Relaxed structures: C2H6Hg

In C2H6Hg, every Hg atom was replaced by Mg or Zn. Each began in the structure of C2H6Hg, and the atoms and the lattice relaxed within its symmetry.

C2H6Hg (P21/c), relaxed in rVV10:
{"group": "P2_1/c", "cell": {"a": 7.221, "b": 7.895, "c": 7.55, "beta": 117.51}, "sites": [["C", "4e", 0.0515, 0.0582, 0.7874], ["C", "4e", 0.4953, 0.19, 0.3556], ["H", "4e", 0.0688, 0.0871, 0.6535], ["H", "4e", 0.0737, 0.1749, 0.8739], ["H", "4e", 0.1054, 0.5075, 0.7576], ["H", "4e", 0.3891, 0.2417, 0.2085], ["H", "4e", 0.4048, 0.1512, 0.432], ["H", "4e", 0.4243, 0.5785, 0.1627], ["Hg", "4e", 0.2788, 0.6249, 0.4677]]}

C2H6Hg (P21/c), relaxed in HSE06+D3(BJ):
{"group": "P2_1/c", "cell": {"a": 7.345, "b": 7.876, "c": 7.751, "beta": 118.57}, "sites": [["C", "4e", 0.0571, 0.054, 0.7917], ["C", "4e", 0.4923, 0.6904, 0.1448], ["H", "4e", 0.0766, 0.0832, 0.6639], ["H", "4e", 0.0771, 0.1707, 0.8746], ["H", "4e", 0.0993, 0.5057, 0.7586], ["H", "4e", 0.4068, 0.2396, 0.2086], ["H", "4e", 0.4124, 0.1532, 0.4217], ["H", "4e", 0.4129, 0.5776, 0.1567], ["Hg", "4e", 0.2746, 0.6273, 0.4697]]}

C2H6Mg (P21/c), relaxed in rVV10:
{"group": "P2_1/c", "cell": {"a": 6.821, "b": 7.542, "c": 6.575, "beta": 114.6}, "sites": [["C", "4e", 0.0343, 0.0387, 0.7733], ["C", "4e", 0.4566, 0.7089, 0.1868], ["H", "4e", 0.0659, 0.1035, 0.6405], ["H", "4e", 0.0945, 0.1147, 0.9299], ["H", "4e", 0.1328, 0.0081, 0.2808], ["H", "4e", 0.4322, 0.1772, 0.7724], ["H", "4e", 0.4782, 0.1269, 0.1598], ["H", "4e", 0.4991, 0.6242, 0.0737], ["Mg", "4e", 0.2097, 0.714, 0.3381]]}

C2H6Mg (P21/c), relaxed in HSE06+D3(BJ):
{"group": "P2_1/c", "cell": {"a": 6.731, "b": 7.438, "c": 6.49, "beta": 114.46}, "sites": [["C", "4e", 0.0323, 0.0401, 0.7724], ["C", "4e", 0.4553, 0.7093, 0.1863], ["H", "4e", 0.0645, 0.1042, 0.6381], ["H", "4e", 0.093, 0.1168, 0.9296], ["H", "4e", 0.1353, 0.0078, 0.2814], ["H", "4e", 0.4327, 0.1762, 0.7711], ["H", "4e", 0.4798, 0.1251, 0.1611], ["H", "4e", 0.4983, 0.6257, 0.0713], ["Mg", "4e", 0.2083, 0.7143, 0.3381]]}

C2H6Zn (P21/c), relaxed in rVV10:
{"group": "P2_1/c", "cell": {"a": 7.016, "b": 7.417, "c": 7.642, "beta": 119.85}, "sites": [["C", "4e", 0.0494, 0.072, 0.7983], ["C", "4e", 0.465, 0.7091, 0.1536], ["H", "4e", 0.0708, 0.098, 0.6673], ["H", "4e", 0.0734, 0.1997, 0.8798], ["H", "4e", 0.1196, 0.5242, 0.7577], ["H", "4e", 0.3736, 0.6017, 0.1793], ["H", "4e", 0.4139, 0.2336, 0.7004], ["H", "4e", 0.4472, 0.1476, 0.4168], ["Zn", "4e", 0.2581, 0.6091, 0.4763]]}

C2H6Zn (P21/c), relaxed in HSE06+D3(BJ):
{"group": "P2_1/c", "cell": {"a": 7.103, "b": 7.331, "c": 7.806, "beta": 120.51}, "sites": [["C", "4e", 0.0557, 0.0754, 0.8066], ["C", "4e", 0.4496, 0.7031, 0.1555], ["H", "4e", 0.0745, 0.2011, 0.889], ["H", "4e", 0.0896, 0.1071, 0.6881], ["H", "4e", 0.1138, 0.5297, 0.7627], ["H", "4e", 0.3577, 0.5877, 0.1642], ["H", "4e", 0.4448, 0.2433, 0.6951], ["H", "4e", 0.4469, 0.1517, 0.3997], ["Zn", "4e", 0.2506, 0.6126, 0.4803]]}

C2H6Zn (P21/c), held on the lattice of C2H6Hg, relaxed in rVV10:
{"group": "P2_1/c", "cell": {"a": 7.221, "b": 7.894, "c": 7.55, "beta": 117.5}, "sites": [["C", "4e", 0.0563, 0.0533, 0.798], ["C", "4e", 0.4569, 0.7133, 0.136], ["H", "4e", 0.0768, 0.171, 0.8834], ["H", "4e", 0.0787, 0.0829, 0.6668], ["H", "4e", 0.1044, 0.507, 0.7548], ["H", "4e", 0.3761, 0.6114, 0.1725], ["H", "4e", 0.4244, 0.231, 0.7242], ["H", "4e", 0.464, 0.1558, 0.4433], ["Zn", "4e", 0.2553, 0.6176, 0.467]]}

C2H6Zn (P21/c), held on the lattice of C2H6Hg, relaxed in r2SCAN+D3(BJ):
{"group": "P2_1/c", "cell": {"a": 7.168, "b": 7.697, "c": 7.698, "beta": 117.28}, "sites": [["C", "4e", 0.0548, 0.0709, 0.8034], ["C", "4e", 0.4407, 0.7221, 0.1338], ["H", "4e", 0.0723, 0.1903, 0.8865], ["H", "4e", 0.0828, 0.1031, 0.679], ["H", "4e", 0.1075, 0.5258, 0.7544], ["H", "4e", 0.354, 0.6178, 0.1614], ["H", "4e", 0.4471, 0.2238, 0.7259], ["H", "4e", 0.4712, 0.1635, 0.4353], ["Zn", "4e", 0.2469, 0.6051, 0.4669]]}

C2H6Zn (P21/c), held on the lattice of C2H6Hg, relaxed in HSE06+D3(BJ):
{"group": "P2_1/c", "cell": {"a": 7.359, "b": 7.902, "c": 7.707, "beta": 118.65}, "sites": [["C", "4e", 0.0573, 0.0527, 0.8005], ["C", "4e", 0.449, 0.7143, 0.1349], ["H", "4e", 0.0789, 0.0812, 0.6729], ["H", "4e", 0.0806, 0.1698, 0.8841], ["H", "4e", 0.1024, 0.5104, 0.7544], ["H", "4e", 0.3702, 0.6076, 0.1602], ["H", "4e", 0.4408, 0.2324, 0.7222], ["H", "4e", 0.4637, 0.1646, 0.435], ["Zn", "4e", 0.2497, 0.6192, 0.4667]]}
